Relaxed structures: GeBi2Te4

In a sheet of GeBi2Te4, one Bi atom in 8 (site 2 of 2) was replaced by Ti or Cd. All runs used one cell of 28 atoms, in which the atoms and the in-plane lattice relaxed.

A sheet of GeBi2Te4, relaxed in PBEsol (GPAW):
28
Lattice="8.5113 0 0 -4.2556 7.371 0 0 0 24.2004" pbc="T T F"
Te 0 0 6.567
Te 4.256 0 6.567
Te -2.128 3.685 6.567
Te 2.128 3.685 6.567
Ge 0 2.457 7.937
Ge 4.256 2.457 7.937
Ge -2.128 6.142 7.937
Ge 2.128 6.142 7.937
Te 2.128 1.228 9.958
Te 6.383 1.228 9.958
Te 0 4.914 9.958
Te 4.256 4.914 9.958
Bi 0 0 11.755
Bi 4.256 0 11.755
Bi -2.128 3.685 11.755
Bi 2.128 3.685 11.755
Te 0 2.457 13.83
Te 4.256 2.457 13.83
Te -2.128 6.142 13.83
Te 2.128 6.142 13.83
Bi 2.128 1.228 15.91
Bi 6.383 1.228 15.91
Bi 0 4.914 15.91
Bi 4.256 4.914 15.91
Te 0 0 17.672
Te 4.256 0 17.672
Te -2.128 3.685 17.672
Te 2.128 3.685 17.672

Ti substituting for Bi (site 2 of 2) in a sheet of GeBi2Te4, 1 in 8, spin-polarized, relaxed in PBEsol (GPAW):
28
Lattice="8.463 0 0 -4.2315 7.3292 0 0 0 24.2004" pbc="T T F"
Te -2.116 3.665 6.6
Te 2.116 3.678 6.575
Te 0.012 7.323 6.575
Te 4.22 7.323 6.575
Ge 0.011 2.437 7.961
Ge 4.221 2.437 7.961
Ge -2.116 6.12 7.961
Ge 2.116 6.108 7.951
Te 2.116 1.222 9.974
Te 6.347 1.232 9.997
Te -0.009 4.881 9.997
Te 4.24 4.881 9.997
Bi 0.012 0.007 11.81
Bi 4.22 0.007 11.81
Bi -2.116 3.665 11.752
Bi 2.116 3.651 11.81
Te 2.116 6.108 13.836
Te 0.117 2.376 13.952
Te 4.115 2.376 13.952
Te -2.116 6.242 13.952
Ti 2.116 1.222 15.626
Bi 6.347 1.212 15.962
Bi 0.008 4.891 15.962
Bi 4.223 4.891 15.962
Te 0.272 0.157 17.431
Te 3.959 0.157 17.431
Te 2.116 3.35 17.431
Te -2.116 3.665 17.712

Cd substituting for Bi (site 2 of 2) in a sheet of GeBi2Te4, 1 in 8, spin-polarized, relaxed in PBEsol (GPAW):
28
Lattice="8.4659 0 0 -4.233 7.3317 0 0 0 24.2004" pbc="T T F"
Te -2.116 3.666 6.56
Te 2.116 3.676 6.563
Te 0.009 7.326 6.563
Te 4.224 7.326 6.563
Ge 0.002 2.443 7.931
Ge 4.231 2.443 7.931
Ge -2.116 6.112 7.931
Ge 2.116 6.11 7.988
Te 2.116 1.222 9.923
Te 6.349 1.259 9.958
Te -0.032 4.869 9.958
Te 4.265 4.869 9.958
Bi 0.003 0.001 11.77
Bi 4.23 0.001 11.77
Bi 2.116 3.663 11.77
Bi -2.116 3.666 11.931
Te 0.073 2.402 13.822
Te 4.16 2.402 13.822
Te 2.116 6.11 13.793
Te -2.116 6.194 13.822
Bi 6.349 1.216 15.926
Bi 0.005 4.891 15.926
Bi 4.228 4.891 15.926
Cd 2.116 1.222 16
Te 0.037 0.021 17.573
Te 4.196 0.021 17.573
Te 2.116 3.623 17.573
Te -2.116 3.666 17.69
